Relaxed structures from a DFT study of C on O's site in YOF (R-3m)

They can include metastable forms and reference structures, such as a clean host or a free molecule. Learned potentials proposed many of the starting structures, and made any amorphous part.

A periodic cell (CF22O21Y22, charge +5, net moment 1 μB), relaxed in DD-RSH-CAM:
66
Lattice="7.5924 -6.5752 0 -7.5924 -2.1917 6.2998 -1.8981 -7.6711 -6.2998" pbc="T T T"
F 0.049 -8.819 -5.597
Y 3.593 -13.03 -4.818
Y 1.87 -9.794 -4.495
O -1.943 -7.498 -4.492
O 3.742 -11.015 -3.98
O 1.949 -14.18 -3.917
O 1.796 -7.593 -3.869
O -0.042 -10.928 -3.808
C -2.208 -7.679 -3.224
O -2.088 -8.935 -2.76
O -3.23 -6.978 -2.675
O -5.619 -9.861 -2.273
O 5.72 -9.809 -2.319
O 2.007 -9.85 -2.247
O 3.768 -6.526 -2.16
O 0.082 -13.194 -2.146
Y -3.826 -10.943 -1.666
Y 3.901 -10.849 -1.731
Y -5.636 -7.76 -1.718
Y 5.733 -7.619 -1.705
Y -0.025 -4.206 -1.73
Y 0.284 -11.086 -1.604
Y 2.066 -7.787 -1.631
F 0.244 -6.462 -1.649
Y -1.689 -7.608 -1.012
F 2.26 -12.193 -0.939
F -1.803 -11.348 -0.875
F -5.613 -12.023 -0.659
F -7.478 -8.803 -0.671
F 3.854 -8.816 -0.677
F -0.009 -2.178 -0.7
F 0.014 -8.893 -0.591
F -1.919 -5.458 -0.634
F -3.612 -8.685 -0.527
F -1.813 -13.922 0.514
F 1.963 -7.472 0.629
F 3.56 -4.47 0.572
F 0.255 -4.438 0.576
F 0.185 -11.131 0.738
F 5.651 -7.678 0.674
F -5.632 -7.628 0.7
F -3.828 -10.933 0.826
F -3.744 -4.354 0.774
F -1.817 -7.628 1.082
Y -7.467 -8.658 1.532
Y 0.076 -2.314 1.538
Y -1.879 -12.002 1.75
Y 3.895 -8.766 1.774
Y -3.799 -8.756 1.889
Y 0.091 -8.786 1.899
Y -5.606 -5.479 1.851
Y 1.912 -5.475 1.936
Y -1.846 -5.428 1.887
O -1.855 -9.845 2.353
O 1.98 -9.848 2.36
O -7.56 -6.683 2.411
O 0.071 -6.553 2.38
O -3.735 -6.537 2.38
O -1.736 -3.274 2.36
O 0.067 -8.767 4.083
O -5.66 -5.516 4.11
O -1.811 -5.411 4.098
Y 0.058 -6.601 4.583
Y -3.685 -6.483 4.568
Y -5.62 -3.289 4.599
F -1.863 -7.615 5.584

A periodic cell (CF22O21Y22, charge +4), relaxed in DD-RSH-CAM:
66
Lattice="7.5924 -6.5752 0 -7.5924 -2.1917 6.2998 -1.8981 -7.6711 -6.2998" pbc="T T T"
F -0.258 -8.623 -5.392
Y 3.591 -13.033 -4.874
Y -1.884 -10.049 -4.584
Y 1.85 -9.777 -4.507
O 0.043 -10.992 -3.986
O 3.7 -10.995 -4.032
O 1.956 -14.177 -3.936
O 1.797 -7.569 -3.872
C -2.055 -6.752 -3.424
O -0.932 -6.803 -2.823
O -3.104 -6.777 -2.675
O -0.034 -13.178 -2.276
O -5.667 -9.897 -2.299
O 5.675 -9.878 -2.331
O -1.864 -9.788 -2.319
O 1.952 -9.864 -2.24
Y 0.043 -11.017 -1.758
Y -5.807 -7.766 -1.754
Y 5.774 -7.672 -1.774
Y -3.813 -10.996 -1.727
Y 3.846 -10.879 -1.73
Y -0.028 -4.246 -1.742
Y 2.11 -7.774 -1.624
Y -1.883 -7.97 -1.163
F 1.433 -5.76 -1.058
F 2.224 -12.265 -1.032
F -1.917 -11.929 -0.711
F -7.533 -8.81 -0.745
F 3.933 -8.768 -0.65
F -3.858 -8.69 -0.656
F -0.011 -2.233 -0.7
F -5.775 -12.003 -0.573
F 0.11 -8.617 -0.634
F -1.851 -5.621 -0.623
F -1.858 -14.152 0.514
F 3.59 -4.541 0.499
F 0.165 -11.004 0.576
F -5.708 -7.621 0.641
F 2.044 -7.635 0.732
F -3.807 -4.386 0.657
F 0.053 -4.379 0.694
F -3.852 -10.896 0.762
F -1.909 -7.761 0.946
F -1.659 -0.978 0.874
Y -7.48 -8.62 1.476
Y -1.911 -12.066 1.698
Y 0.078 -8.792 1.824
Y 3.848 -8.78 1.781
Y -5.662 -5.459 1.765
Y -1.923 -5.491 1.761
Y 1.869 -5.52 1.783
Y -3.816 -8.798 1.851
O -1.833 -9.923 2.298
O 1.954 -9.863 2.327
O -7.57 -6.589 2.325
O -3.822 -6.592 2.296
O -0.008 -6.581 2.289
O -1.873 -3.329 2.31
O -3.738 -8.797 4.045
O 0.043 -8.769 4.023
O -5.702 -5.47 4.015
O -1.949 -5.469 4.025
Y -3.82 -6.562 4.504
Y -0.045 -6.564 4.525
Y -5.669 -3.31 4.557
F -1.912 -7.673 5.536

A periodic cell (CF22O21Y22, charge +3, net moment 1 μB), relaxed in DD-RSH-CAM:
66
Lattice="7.5924 -6.5752 0 -7.5924 -2.1917 6.2998 -1.8981 -7.6711 -6.2998" pbc="T T T"
F -0.208 -8.655 -5.456
Y 3.668 -13.047 -4.811
Y -1.889 -9.987 -4.552
Y 1.852 -9.791 -4.519
O 3.711 -10.955 -4.075
O 0.039 -10.977 -3.985
O 1.969 -14.188 -3.926
O 1.799 -7.591 -3.874
C -1.983 -6.871 -3.396
O -0.823 -6.585 -2.691
O -3.125 -6.61 -2.632
O -0.033 -13.183 -2.286
O -5.683 -9.912 -2.291
O -1.86 -9.859 -2.277
O 5.673 -9.885 -2.345
O 1.958 -9.889 -2.248
Y 0.05 -11.025 -1.755
Y 3.872 -10.954 -1.77
Y 5.759 -7.688 -1.77
Y -0.058 -4.324 -1.781
Y -3.815 -11.006 -1.719
Y -5.8 -7.776 -1.747
Y 2.095 -7.787 -1.642
Y -1.885 -7.938 -1.279
F 2.184 -12.265 -0.977
F 1.519 -5.728 -0.998
F -1.916 -11.986 -0.69
F -7.551 -8.803 -0.738
F 3.916 -8.772 -0.663
F -3.861 -8.678 -0.691
F 0.108 -8.604 -0.655
F -0.02 -2.252 -0.72
F -5.773 -12.034 -0.594
F -1.878 -5.531 -0.551
F -1.882 -14.2 0.525
F 3.631 -4.535 0.534
F 0.157 -10.961 0.566
F -3.861 -10.872 0.721
F -5.715 -7.66 0.666
F 2.037 -7.642 0.739
F -3.829 -4.368 0.68
F 0.066 -4.357 0.723
F 5.883 -7.587 0.815
F -1.915 -7.758 0.873
Y -7.535 -8.636 1.533
Y -1.914 -12.062 1.69
Y -3.82 -8.788 1.831
Y 0.058 -8.791 1.809
Y 3.838 -8.782 1.779
Y -5.662 -5.458 1.754
Y -1.916 -5.482 1.761
Y 1.878 -5.507 1.773
O -1.849 -9.916 2.288
O 1.933 -9.864 2.33
O -3.813 -6.593 2.294
O -0.009 -6.586 2.283
O -7.572 -6.542 2.267
O -1.874 -3.312 2.318
O -3.745 -8.802 4.032
O 0.026 -8.776 4.019
O -5.711 -5.495 4.004
O -1.947 -5.477 4.03
Y -3.826 -6.576 4.516
Y -0.045 -6.575 4.523
Y -5.693 -3.332 4.559
F -1.913 -7.684 5.552

A periodic cell (CF22O21Y22, charge +2, net moment 2 μB), relaxed in DD-RSH-CAM:
66
Lattice="7.5924 -6.5752 0 -7.5924 -2.1917 6.2998 -1.8981 -7.6711 -6.2998" pbc="T T T"
F 0.047 -8.706 -5.653
Y 3.715 -13.105 -4.593
Y -1.89 -9.946 -4.533
Y 1.875 -9.82 -4.547
O 3.752 -10.989 -4.032
O 0.007 -10.93 -3.977
O 1.876 -7.574 -3.916
C -1.694 -7.527 -3.831
O -0.807 -6.998 -2.992
O -0.017 -13.119 -2.308
O 1.937 -9.875 -2.286
O 5.673 -9.862 -2.303
O -5.66 -9.846 -2.312
O -3.8 -6.614 -2.257
O -1.931 -9.858 -2.248
Y 3.808 -11 -1.751
Y -5.709 -7.643 -1.795
Y -3.81 -10.992 -1.724
Y 0.004 -10.953 -1.726
Y 2.057 -7.781 -1.667
Y 5.746 -7.647 -1.716
Y -0.012 -4.207 -1.732
Y -2.113 -7.809 -1.402
F 1.485 -5.712 -1.053
F -7.533 -8.719 -0.779
F -5.649 -12.042 -0.665
F -1.913 -12.038 -0.673
F 1.883 -12.026 -0.699
F 3.849 -8.775 -0.658
F 0.008 -8.572 -0.734
F -1.71 -5.592 -0.73
F -0.005 -2.188 -0.688
F -3.865 -8.849 -0.589
F -5.605 -7.595 0.629
F -3.721 -4.435 0.641
F 3.624 -4.446 0.59
F -1.821 -14.22 0.659
F -0.001 -10.903 0.68
F 1.955 -7.638 0.692
F 0.064 -4.357 0.689
F -3.801 -10.954 0.794
F -1.935 -7.712 0.799
F 5.791 -7.627 0.778
Y -7.37 -8.615 1.423
Y -1.906 -12.051 1.739
Y -5.642 -5.437 1.743
Y -3.763 -8.781 1.846
Y 0.038 -8.767 1.781
Y 3.839 -8.753 1.754
Y -1.891 -5.483 1.761
Y 1.867 -5.479 1.774
O -1.864 -9.869 2.342
O 1.948 -9.848 2.282
O -7.516 -6.587 2.328
O -3.797 -6.575 2.324
O -0.004 -6.575 2.299
O 3.791 -6.541 2.289
O -1.875 -3.317 2.305
O 0.039 -8.756 4.019
O -1.902 -5.49 4.002
O -5.672 -5.429 4.033
O -3.746 -8.772 4.077
Y -5.643 -3.265 4.548
Y -0.013 -6.557 4.555
Y -3.78 -6.55 4.55
F -1.881 -7.64 5.652

A periodic cell (CF22O21Y22, charge +1, net moment 1 μB), relaxed in DD-RSH-CAM:
66
Lattice="7.5924 -6.5752 0 -7.5924 -2.1917 6.2998 -1.8981 -7.6711 -6.2998" pbc="T T T"
F -0.109 -8.695 -5.508
Y 3.639 -13.066 -4.845
Y 1.852 -9.82 -4.553
Y -1.926 -9.858 -4.519
O -0.027 -10.968 -4.017
O 3.747 -10.962 -3.99
O 1.895 -7.641 -4.002
C -2.175 -7.512 -3.777
O -3.162 -7.002 -2.88
O -0.025 -13.163 -2.275
O -5.708 -9.878 -2.314
O 1.879 -9.837 -2.301
O 5.709 -9.844 -2.309
O -1.865 -9.923 -2.23
O 0.065 -6.568 -2.204
Y 0.013 -10.996 -1.762
Y 3.826 -10.816 -1.761
Y 5.717 -7.668 -1.776
Y -3.8 -10.956 -1.732
Y -5.797 -7.772 -1.741
Y 1.943 -7.646 -1.737
Y 0 -4.38 -1.723
Y -1.685 -7.794 -1.512
F 2.27 -12.262 -1.038
F 3.78 -8.781 -0.752
F -5.756 -11.993 -0.673
F -1.93 -12.045 -0.681
F -7.576 -8.783 -0.705
F -3.809 -8.641 -0.704
F -2.061 -5.543 -0.734
F 1.928 -5.469 -0.68
F 0.004 -2.192 -0.668
F 0.082 -8.838 -0.588
F -1.92 -14.189 0.609
F 0.148 -11.124 0.577
F 5.579 -7.664 0.594
F 3.728 -4.306 0.61
F -3.823 -10.926 0.678
F 1.934 -7.655 0.711
F -5.743 -7.624 0.684
F -0.068 -4.425 0.656
F -3.847 -4.337 0.692
F -1.864 -7.673 0.782
Y -1.892 -12.079 1.713
Y -3.797 -8.766 1.733
Y 3.788 -8.756 1.742
Y -1.922 -5.458 1.747
Y 1.861 -5.472 1.735
Y 0.029 -8.753 1.785
Y -7.604 -8.742 1.804
Y -5.697 -5.486 1.77
O -1.853 -9.897 2.248
O 1.883 -9.861 2.32
O -7.612 -6.589 2.328
O -3.809 -6.569 2.282
O -0.008 -6.557 2.306
O 3.773 -6.51 2.325
O -1.9 -3.262 2.297
O -3.774 -8.766 3.969
O -0.003 -8.753 4.016
O -5.713 -5.483 3.994
O -1.931 -5.443 3.993
Y -3.823 -6.559 4.517
Y -0.022 -6.548 4.552
Y -5.717 -3.297 4.572
F -1.935 -7.637 5.505

A periodic cell (CF22O21Y22, net moment 2 μB), relaxed in DD-RSH-CAM:
66
Lattice="7.5924 -6.5752 0 -7.5924 -2.1917 6.2998 -1.8981 -7.6711 -6.2998" pbc="T T T"
F 0.12 -8.834 -5.709
Y -1.867 -9.986 -4.597
Y 1.884 -9.84 -4.567
Y 3.671 -13.073 -4.544
C -1.892 -7.674 -4.088
O 0.001 -10.993 -4.002
O 3.767 -10.921 -3.999
O 1.933 -7.649 -4.004
O -0.015 -13.151 -2.289
O -5.68 -9.854 -2.305
O -1.905 -9.851 -2.316
O 5.694 -9.87 -2.3
O 1.869 -9.845 -2.308
O -0.012 -6.562 -2.319
O -3.859 -6.53 -2.257
Y -3.788 -10.958 -1.75
Y 0.001 -4.389 -1.765
Y -0.012 -10.947 -1.741
Y 3.775 -10.937 -1.734
Y -5.707 -7.66 -1.737
Y -1.929 -7.656 -1.68
Y 1.887 -7.664 -1.74
Y 5.699 -7.675 -1.722
F -5.63 -12.071 -0.733
F -1.9 -12.032 -0.695
F 1.864 -12.021 -0.676
F -7.568 -8.758 -0.684
F -3.783 -8.763 -0.69
F 3.768 -8.776 -0.705
F -0.021 -8.746 -0.685
F -1.905 -5.485 -0.682
F 1.892 -5.489 -0.704
F 0.004 -2.22 -0.683
F -1.896 -14.206 0.684
F -3.785 -10.944 0.692
F -0.007 -10.937 0.698
F -5.648 -7.65 0.673
F -1.902 -7.675 0.7
F 1.893 -7.676 0.688
F 5.652 -7.699 0.661
F -3.796 -4.382 0.695
F 0.004 -4.427 0.681
F 3.745 -4.358 0.676
Y -1.896 -12.057 1.742
Y 3.813 -8.765 1.74
Y -7.469 -8.727 1.699
Y -5.68 -5.455 1.74
Y 1.874 -5.506 1.748
Y -3.762 -8.771 1.756
Y 0.01 -8.777 1.76
Y -1.904 -5.498 1.752
O -1.886 -9.863 2.311
O 1.911 -9.854 2.297
O -7.561 -6.554 2.282
O -3.793 -6.577 2.302
O -0.005 -6.593 2.305
O 3.761 -6.568 2.3
O -1.891 -3.319 2.288
O -3.787 -8.77 4.01
O 0.009 -8.776 4.023
O -5.686 -5.476 4.002
O -1.882 -5.492 3.997
Y -3.791 -6.574 4.555
Y -0.004 -6.581 4.578
Y -5.673 -3.292 4.561
F -1.915 -7.657 5.628

A periodic cell (CF22O21Y22, charge -1, net moment 1 μB), relaxed in DD-RSH-CAM:
66
Lattice="7.5924 -6.5752 0 -7.5924 -2.1917 6.2998 -1.8981 -7.6711 -6.2998" pbc="T T T"
F 0.099 -8.823 -5.698
Y 1.882 -9.849 -4.56
Y 3.744 -13.114 -4.529
Y -1.9 -9.916 -4.548
O 0.011 -10.987 -3.996
O 3.789 -10.916 -3.993
C -1.897 -7.662 -4.017
O 1.934 -7.663 -3.998
O -0.009 -13.154 -2.288
O -5.694 -9.861 -2.301
O -1.9 -9.922 -2.273
O 1.878 -9.855 -2.309
O 5.696 -9.854 -2.293
O 0.079 -6.523 -2.251
O -3.887 -6.524 -2.249
Y -1.903 -7.653 -1.795
Y -3.786 -10.962 -1.745
Y -0.011 -10.953 -1.741
Y 3.78 -10.946 -1.742
Y -5.701 -7.667 -1.733
Y 1.904 -7.663 -1.74
Y 5.697 -7.671 -1.73
Y 0.009 -4.374 -1.736
F -5.636 -12.07 -0.731
F -1.903 -12.043 -0.686
F 1.854 -12.01 -0.655
F -7.577 -8.764 -0.684
F -3.791 -8.773 -0.703
F 0.002 -8.76 -0.692
F 3.752 -8.788 -0.714
F -1.912 -5.477 -0.707
F 1.948 -5.468 -0.67
F 0.007 -2.2 -0.686
F -1.89 -14.176 0.631
F 5.604 -7.727 0.607
F -3.792 -10.945 0.688
F -0.017 -10.936 0.702
F -1.898 -7.666 0.705
F 1.894 -7.675 0.688
F -5.641 -7.635 0.67
F -3.795 -4.388 0.689
F -0.004 -4.445 0.665
F 3.772 -4.346 0.681
Y -1.899 -12.059 1.743
Y -3.781 -8.765 1.739
Y 0.002 -8.77 1.741
Y 3.807 -8.76 1.742
Y -5.686 -5.465 1.743
Y -1.894 -5.494 1.741
Y 1.895 -5.485 1.745
Y -7.542 -8.727 1.768
O -1.895 -9.857 2.3
O 1.902 -9.86 2.293
O -3.791 -6.57 2.306
O 0.007 -6.588 2.301
O 3.763 -6.581 2.303
O -7.575 -6.531 2.305
O -1.92 -3.319 2.299
O -3.779 -8.762 4.001
O 0.007 -8.772 4.007
O -5.679 -5.471 4.008
O -1.877 -5.497 3.992
Y -3.783 -6.572 4.564
Y 0.004 -6.577 4.576
Y -5.682 -3.285 4.569
F -1.904 -7.665 5.613

A periodic cell (CF22O21Y22, charge -2), relaxed in DD-RSH-CAM:
66
Lattice="7.5924 -6.5752 0 -7.5924 -2.1917 6.2998 -1.8981 -7.6711 -6.2998" pbc="T T T"
F 0.151 -8.85 -5.723
Y 1.891 -9.862 -4.555
Y 3.833 -13.168 -4.54
Y -1.897 -9.814 -4.544
O 0.023 -10.982 -3.997
O 3.8 -10.916 -3.99
C -1.898 -7.666 -4.028
O 1.938 -7.678 -3.999
O -0.005 -13.151 -2.289
O -5.704 -9.868 -2.301
O 1.879 -9.865 -2.307
O 5.693 -9.851 -2.284
O -1.902 -9.954 -2.242
O -3.906 -6.517 -2.222
O 0.096 -6.512 -2.222
Y -3.779 -10.959 -1.757
Y -1.902 -7.667 -1.832
Y 1.892 -7.668 -1.754
Y 3.781 -10.959 -1.748
Y -0.018 -10.95 -1.75
Y -5.693 -7.667 -1.741
Y 5.695 -7.673 -1.73
Y 0.002 -4.386 -1.735
F -5.617 -12.084 -0.752
F -1.902 -12.04 -0.699
F -7.587 -8.769 -0.701
F -3.804 -8.783 -0.692
F 0.008 -8.769 -0.682
F 3.73 -8.795 -0.728
F -1.916 -5.465 -0.686
F 1.965 -5.466 -0.667
F 0.005 -2.19 -0.7
F 1.838 -12.007 -0.645
F -1.89 -14.105 0.6
F 5.549 -7.749 0.582
F -3.788 -10.951 0.682
F -0.027 -10.935 0.706
F 1.889 -7.676 0.686
F -5.642 -7.631 0.668
F -3.808 -4.388 0.691
F 0.006 -4.447 0.659
F 3.778 -4.344 0.669
F -1.898 -7.67 0.768
Y -1.902 -12.066 1.748
Y -3.797 -8.765 1.735
Y -0.009 -8.764 1.737
Y 3.803 -8.761 1.743
Y -5.701 -5.48 1.745
Y -1.885 -5.484 1.731
Y 1.909 -5.47 1.742
Y -7.633 -8.784 1.76
O -1.903 -9.863 2.305
O 1.89 -9.865 2.293
O -3.799 -6.564 2.31
O 0.019 -6.58 2.3
O 3.758 -6.593 2.303
O -7.586 -6.527 2.31
O -1.931 -3.315 2.295
O -3.782 -8.76 3.998
O 0.001 -8.771 3.994
O -5.68 -5.475 4.012
O -1.87 -5.501 3.982
Y -3.78 -6.572 4.564
Y 0.01 -6.575 4.573
Y -5.689 -3.286 4.569
F -1.898 -7.666 5.594

A periodic cell (CF22O21Y22, charge +2, net moment 2 μB), relaxed in HSE06:
66
Lattice="7.5924 -6.5752 0 -7.5924 -2.1917 6.2998 -1.8981 -7.6711 -6.2998" pbc="T T T"
F -0.108 -8.706 -5.499
Y 3.558 -13.014 -4.888
Y -1.916 -9.933 -4.565
Y 1.846 -9.808 -4.55
O -0.025 -10.984 -4.006
O 3.718 -10.982 -3.98
O 1.903 -7.633 -4.002
O 1.901 -14.151 -3.949
C -2.145 -7.539 -3.802
O -3.048 -7.031 -2.968
O -0.04 -13.171 -2.264
O -5.698 -9.878 -2.295
O 5.701 -9.858 -2.306
O 1.875 -9.82 -2.287
O -1.85 -9.866 -2.248
O 0.005 -6.614 -2.245
Y 0.015 -10.999 -1.756
Y 5.714 -7.672 -1.772
Y -3.799 -10.95 -1.726
Y 3.807 -10.786 -1.726
Y -5.827 -7.775 -1.712
Y 1.936 -7.635 -1.729
Y -0.016 -4.397 -1.738
Y -1.672 -7.807 -1.396
F 2.284 -12.273 -1.05
F -5.755 -12.001 -0.664
F -1.918 -12.045 -0.673
F -7.591 -8.787 -0.677
F 3.805 -8.747 -0.717
F -3.794 -8.569 -0.725
F -2.093 -5.581 -0.739
F 1.887 -5.489 -0.699
F -0.011 -2.216 -0.659
F 0.103 -8.823 -0.569
F 0.139 -11.077 0.604
F 5.646 -7.613 0.647
F 3.683 -4.319 0.605
F -1.955 -14.255 0.651
F -3.814 -10.904 0.668
F -5.749 -7.625 0.686
F 1.944 -7.646 0.736
F -0.07 -4.441 0.662
F -3.856 -4.325 0.689
F -1.856 -7.688 0.805
Y -1.902 -12.079 1.721
Y -3.785 -8.772 1.752
Y 0.043 -8.78 1.812
Y -7.545 -8.718 1.76
Y 3.794 -8.744 1.759
Y -5.698 -5.471 1.768
Y -1.928 -5.456 1.763
Y 1.841 -5.492 1.75
O -1.855 -9.906 2.264
O 1.902 -9.857 2.339
O -7.618 -6.587 2.315
O -3.808 -6.565 2.275
O -0.021 -6.569 2.316
O -1.899 -3.263 2.298
O -3.778 -8.763 3.975
O -0.004 -8.762 4.039
O -5.73 -5.487 3.995
O -1.939 -5.432 4.001
Y -3.841 -6.554 4.504
Y -0.037 -6.55 4.552
Y -5.714 -3.308 4.584
F -1.956 -7.63 5.504

A periodic cell (CF22O21Y22, charge +4), relaxed in r2SCAN:
66
Lattice="7.5924 -6.5752 0 -7.5924 -2.1917 6.2998 -1.8981 -7.6711 -6.2998" pbc="T T T"
F -0.237 -8.632 -5.441
Y 3.609 -13.022 -4.88
Y -1.884 -10.026 -4.592
Y 1.845 -9.787 -4.526
O 0.037 -10.979 -3.996
O 3.71 -10.993 -4.033
O 1.974 -14.173 -3.949
O 1.774 -7.579 -3.871
C -2.047 -6.757 -3.41
O -0.907 -6.802 -2.791
O -3.122 -6.779 -2.658
O -0.023 -13.166 -2.284
O -5.66 -9.893 -2.292
O 5.675 -9.881 -2.331
O -1.863 -9.772 -2.321
O 1.952 -9.878 -2.236
Y -5.786 -7.754 -1.761
Y 5.768 -7.671 -1.763
Y -3.815 -10.992 -1.713
Y 0.05 -11.012 -1.749
Y 3.854 -10.898 -1.722
Y -0.038 -4.27 -1.736
Y 2.1 -7.78 -1.621
Y -1.883 -7.975 -1.14
F 2.201 -12.249 -0.968
F 1.451 -5.756 -0.997
F -7.554 -8.8 -0.77
F -1.908 -11.935 -0.708
F -0.012 -2.222 -0.69
F -5.773 -12.017 -0.582
F 3.948 -8.77 -0.635
F -3.873 -8.699 -0.639
F 0.122 -8.641 -0.623
F -1.857 -5.62 -0.638
F -1.87 -14.168 0.525
F 3.58 -4.516 0.503
F 0.149 -11.001 0.59
F -5.694 -7.625 0.64
F -3.854 -10.906 0.74
F 2.042 -7.647 0.733
F -3.791 -4.388 0.655
F 0.039 -4.388 0.678
F -1.667 -0.974 0.838
F -1.904 -7.75 0.977
Y -7.499 -8.624 1.468
Y -1.91 -12.063 1.689
Y -5.664 -5.464 1.744
Y -3.829 -8.8 1.849
Y 0.087 -8.802 1.82
Y 3.857 -8.774 1.77
Y -1.918 -5.481 1.759
Y 1.871 -5.512 1.757
O -1.844 -9.921 2.289
O 1.966 -9.869 2.323
O -7.58 -6.598 2.32
O -3.823 -6.592 2.284
O -0.002 -6.58 2.271
O -1.868 -3.313 2.307
O 0.041 -8.768 4.029
O -5.715 -5.482 4.015
O -1.946 -5.462 4.026
O -3.752 -8.793 4.054
Y -3.828 -6.556 4.508
Y -0.038 -6.558 4.513
Y -5.673 -3.312 4.567
F -1.912 -7.665 5.51
